Relaxed structures: LuRu3B2

In LuRu3B2, every Lu atom was replaced by Sc or La. Each began in the structure of LuRu3B2, and the atoms and the lattice relaxed within its symmetry.

LuRu3B2 (P6/mmm), relaxed in GAM (VASP):
{"group": "P6/mmm", "cell": {"a": 5.448, "c": 2.989}, "sites": [["B", "2c", "1/3", "2/3", 0], ["Lu", "1a", 0, 0, 0], ["Ru", "3g", 0, 0.5, 0.5]]}

LuRu3B2 (P6/mmm), relaxed in r2SCAN+SOC (our DFT code):
{"group": "P6/mmm", "cell": {"a": 5.439, "c": 3.007}, "sites": [["B", "2c", "1/3", "2/3", 0], ["Lu", "1a", 0, 0, 0], ["Ru", "3g", 0, 0.5, 0.5]]}

LuRu3B2 (P6/mmm), relaxed in HSE06 (our DFT code):
{"group": "P6/mmm", "cell": {"a": 5.419, "c": 3.003}, "sites": [["B", "2c", "1/3", "2/3", 0], ["Lu", "1a", 0, 0, 0], ["Ru", "3g", 0, 0.5, 0.5]]}

ScRu3B2 (P6/mmm), relaxed in PBEsol (our DFT code):
{"group": "P6/mmm", "cell": {"a": 5.387, "c": 2.953}, "sites": [["B", "2c", "1/3", "2/3", 0], ["Ru", "3g", 0, 0.5, 0.5], ["Sc", "1a", 0, 0, 0]]}

ScRu3B2 (P6/mmm), relaxed in GAM (VASP):
{"group": "P6/mmm", "cell": {"a": 5.416, "c": 2.942}, "sites": [["B", "2c", "1/3", "2/3", 0], ["Ru", "3g", 0, 0.5, 0.5], ["Sc", "1a", 0, 0, 0]]}

ScRu3B2 (P6/mmm), relaxed in r2SCAN+SOC (our DFT code):
{"group": "P6/mmm", "cell": {"a": 5.409, "c": 2.972}, "sites": [["B", "2c", "1/3", "2/3", 0], ["Ru", "3g", 0, 0.5, 0.5], ["Sc", "1a", 0, 0, 0]]}

ScRu3B2 (P6/mmm), relaxed in HSE06 (our DFT code):
{"group": "P6/mmm", "cell": {"a": 5.379, "c": 2.964}, "sites": [["B", "2c", "1/3", "2/3", 0], ["Ru", "3g", 0, 0.5, 0.5], ["Sc", "1a", 0, 0, 0]]}

LaRu3B2 (P6/mmm), relaxed in GAM (VASP):
{"group": "P6/mmm", "cell": {"a": 5.557, "c": 2.994}, "sites": [["B", "2c", "1/3", "2/3", 0], ["La", "1a", 0, 0, 0], ["Ru", "3g", 0, 0.5, 0.5]]}

LaRu3B2 (P6/mmm), relaxed in r2SCAN+SOC (our DFT code):
{"group": "P6/mmm", "cell": {"a": 5.578, "c": 3.021}, "sites": [["B", "2c", "1/3", "2/3", 0], ["La", "1a", 0, 0, 0], ["Ru", "3g", 0, 0.5, 0.5]]}

LaRu3B2 (P6/mmm), relaxed in HSE06 (our DFT code):
{"group": "P6/mmm", "cell": {"a": 5.536, "c": 3.021}, "sites": [["B", "2c", "1/3", "2/3", 0], ["La", "1a", 0, 0, 0], ["Ru", "3g", 0, 0.5, 0.5]]}

ScRu3B2 (P6/mmm), held on the lattice of LuRu3B2, relaxed in r2SCAN (our DFT code):
{"group": "P6/mmm", "cell": {"a": 5.44, "c": 3.008}, "sites": [["B", "2c", "1/3", "2/3", 0], ["Ru", "3g", 0, 0.5, 0.5], ["Sc", "1a", 0, 0, 0]]}

ScRu3B2 (P6/mmm), held on the lattice of LuRu3B2, relaxed in PBEsol (our DFT code):
{"group": "P6/mmm", "cell": {"a": 5.417, "c": 2.989}, "sites": [["B", "2c", "1/3", "2/3", 0], ["Ru", "3g", 0, 0.5, 0.5], ["Sc", "1a", 0, 0, 0]]}

ScRu3B2 (P6/mmm), held on the lattice of LuRu3B2, relaxed in GAM (VASP):
{"group": "P6/mmm", "cell": {"a": 5.448, "c": 2.989}, "sites": [["B", "2c", "1/3", "2/3", 0], ["Ru", "3g", 0, 0.5, 0.5], ["Sc", "1a", 0, 0, 0]]}

ScRu3B2 (P6/mmm), held on the lattice of LuRu3B2, relaxed in r2SCAN+SOC (our DFT code):
{"group": "P6/mmm", "cell": {"a": 5.439, "c": 3.007}, "sites": [["B", "2c", "1/3", "2/3", 0], ["Ru", "3g", 0, 0.5, 0.5], ["Sc", "1a", 0, 0, 0]]}

ScRu3B2 (P6/mmm), held on the lattice of LuRu3B2, relaxed in HSE06 (our DFT code):
{"group": "P6/mmm", "cell": {"a": 5.419, "c": 3.003}, "sites": [["B", "2c", "1/3", "2/3", 0], ["Ru", "3g", 0, 0.5, 0.5], ["Sc", "1a", 0, 0, 0]]}
